Relaxed structures: Mn3ZnC2

In Mn3ZnC2, one Mn atom in 24 (3-fold site) was replaced by Cr or Ni. All runs used one cell of 48 atoms, in which the atoms and the lattice relaxed.

Mn3ZnC2 (P63/mmc), spin-polarized, relaxed in r2SCAN:
{"group": "P6_3/mmc", "cell": {"a": 2.892, "c": 17.346}, "sites": [["C", "4f", "1/3", "2/3", 0.0724], ["Mn", "2a", 0, 0, 0], ["Mn", "4f", "1/3", "2/3", 0.6287], ["Zn", "2b", 0, 0, 0.25]]}

Cr substituting for Mn (3-fold site) in Mn3ZnC2 (P63/mmc), 1 in 24, spin-polarized, relaxed in r2SCAN:
{"group": "P3m1", "cell": {"a": 5.795, "c": 17.342}, "sites": [["C", "1a", 0, 0, 0.5727], ["C", "1a", 0, 0, 0.9272], ["C", "1c", "2/3", "1/3", 0.0726], ["C", "1c", "2/3", "1/3", 0.4278], ["C", "3d", 0, 0.5, 0.5726], ["C", "3d", 0.0001, 0.5, 0.9274], ["C", "3d", 0.1666, 0.3332, 0.0718], ["C", "3d", 0.1668, 0.3336, 0.4278], ["Cr", "1a", 0, 0, 0.1268], ["Mn", "1a", 0, 0, 0.3724], ["Mn", "1b", "1/3", "2/3", 0.0006], ["Mn", "1b", "1/3", "2/3", 0.5001], ["Mn", "1c", "2/3", "1/3", 0.6288], ["Mn", "1c", "2/3", "1/3", 0.8707], ["Mn", "3d", 0.1667, 0.3334, 0.6286], ["Mn", "3d", 0.1669, 0.3337, 0.8713], ["Mn", "3d", 0.3336, 0.1668, 0.5003], ["Mn", "3d", 0.3344, 0.1672, 0.9994], ["Mn", "3d", 0.5002, 0.0003, 0.3715], ["Mn", "3d", 0.5002, 0.0004, 0.1292], ["Zn", "1b", "1/3", "2/3", 0.2501], ["Zn", "1b", "1/3", "2/3", 0.75], ["Zn", "3d", 0.33, 0.165, 0.2501], ["Zn", "3d", 0.3326, 0.1663, 0.7499]]}

Cr substituting for Mn (3-fold site) in Mn3ZnC2 (P63/mmc), 1 in 24, spin-polarized, relaxed in PBEsol:
{"group": "P3m1", "cell": {"a": 5.707, "c": 16.87}, "sites": [["C", "1a", 0, 0, 0.572], ["C", "1a", 0, 0, 0.9278], ["C", "1c", "2/3", "1/3", 0.0718], ["C", "1c", "2/3", "1/3", 0.4284], ["C", "3d", 0.0001, 0.5001, 0.9278], ["C", "3d", 0.1667, 0.3334, 0.4283], ["C", "3d", 0.1672, 0.3345, 0.071], ["C", "3d", 0.5, 0, 0.5721], ["Cr", "1a", 0, 0, 0.1253], ["Mn", "1a", 0, 0, 0.3733], ["Mn", "1b", "1/3", "2/3", 0.5003], ["Mn", "1b", "1/3", "2/3", 0.9996], ["Mn", "1c", "2/3", "1/3", 0.6271], ["Mn", "1c", "2/3", "1/3", 0.8733], ["Mn", "3d", 0.1665, 0.3329, 0.8728], ["Mn", "3d", 0.1666, 0.3332, 0.6269], ["Mn", "3d", 0.3336, 0.1668, 0.5002], ["Mn", "3d", 0.3353, 0.1677, 0.9995], ["Mn", "3d", 0.5, 0, 0.3736], ["Mn", "3d", 0.5005, 0.001, 0.1275], ["Zn", "1b", "1/3", "2/3", 0.2507], ["Zn", "1b", "1/3", "2/3", 0.7499], ["Zn", "3d", 0.3325, 0.1662, 0.2503], ["Zn", "3d", 0.3336, 0.1668, 0.75]]}

Ni substituting for Mn (3-fold site) in Mn3ZnC2 (P63/mmc), 1 in 24, spin-polarized, relaxed in r2SCAN:
{"group": "P3m1", "cell": {"a": 5.772, "c": 17.347}, "sites": [["C", "1a", 0, 0, 0.5724], ["C", "1a", 0, 0, 0.9287], ["C", "1c", "2/3", "1/3", 0.0727], ["C", "1c", "2/3", "1/3", 0.4272], ["C", "3d", 0.167, 0.3339, 0.4276], ["C", "3d", 0.1676, 0.3352, 0.0721], ["C", "3d", 0.5001, 0.0001, 0.5725], ["C", "3d", 0.5001, 0.0003, 0.9274], ["Mn", "1a", 0, 0, 0.3716], ["Mn", "1b", "1/3", "2/3", 0.0001], ["Mn", "1b", "1/3", "2/3", 0.4996], ["Mn", "1c", "2/3", "1/3", 0.6289], ["Mn", "1c", "2/3", "1/3", 0.8718], ["Mn", "3d", 0.0011, 0.5006, 0.1283], ["Mn", "3d", 0.1661, 0.3322, 0.8712], ["Mn", "3d", 0.1667, 0.3335, 0.6288], ["Mn", "3d", 0.3296, 0.1648, 0.0011], ["Mn", "3d", 0.3339, 0.1669, 0.4998], ["Mn", "3d", 0.5, 0, 0.3706], ["Ni", "1a", 0, 0, 0.1305], ["Zn", "1b", "1/3", "2/3", 0.2498], ["Zn", "1b", "1/3", "2/3", 0.7503], ["Zn", "3d", 0.3334, 0.1667, 0.2492], ["Zn", "3d", 0.3341, 0.167, 0.7503]]}

Ni substituting for Mn (3-fold site) in Mn3ZnC2 (P63/mmc), 1 in 24, spin-polarized, relaxed in PBEsol:
{"group": "P3m1", "cell": {"a": 5.695, "c": 16.862}, "sites": [["C", "1a", 0, 0, 0.5719], ["C", "1a", 0, 0, 0.9296], ["C", "1c", "2/3", "1/3", 0.0723], ["C", "1c", "2/3", "1/3", 0.4279], ["C", "3d", 0.0001, 0.5, 0.928], ["C", "3d", 0.0001, 0.5001, 0.5717], ["C", "3d", 0.1666, 0.3332, 0.4277], ["C", "3d", 0.1671, 0.3342, 0.0723], ["Mn", "1a", 0, 0, 0.3741], ["Mn", "1b", "1/3", "2/3", 0.4994], ["Mn", "1b", "1/3", "2/3", 0.9964], ["Mn", "1c", "2/3", "1/3", 0.6267], ["Mn", "1c", "2/3", "1/3", 0.8742], ["Mn", "3d", 0.0026, 0.5013, 0.1255], ["Mn", "3d", 0.166, 0.3321, 0.873], ["Mn", "3d", 0.1667, 0.3333, 0.627], ["Mn", "3d", 0.3304, 0.1652, 0.0017], ["Mn", "3d", 0.3335, 0.1667, 0.4998], ["Mn", "3d", 0.5001, 0.0003, 0.372], ["Ni", "1a", 0, 0, 0.1323], ["Zn", "1b", "1/3", "2/3", 0.2486], ["Zn", "1b", "1/3", "2/3", 0.7501], ["Zn", "3d", 0.3322, 0.1661, 0.2498], ["Zn", "3d", 0.334, 0.167, 0.7502]]}
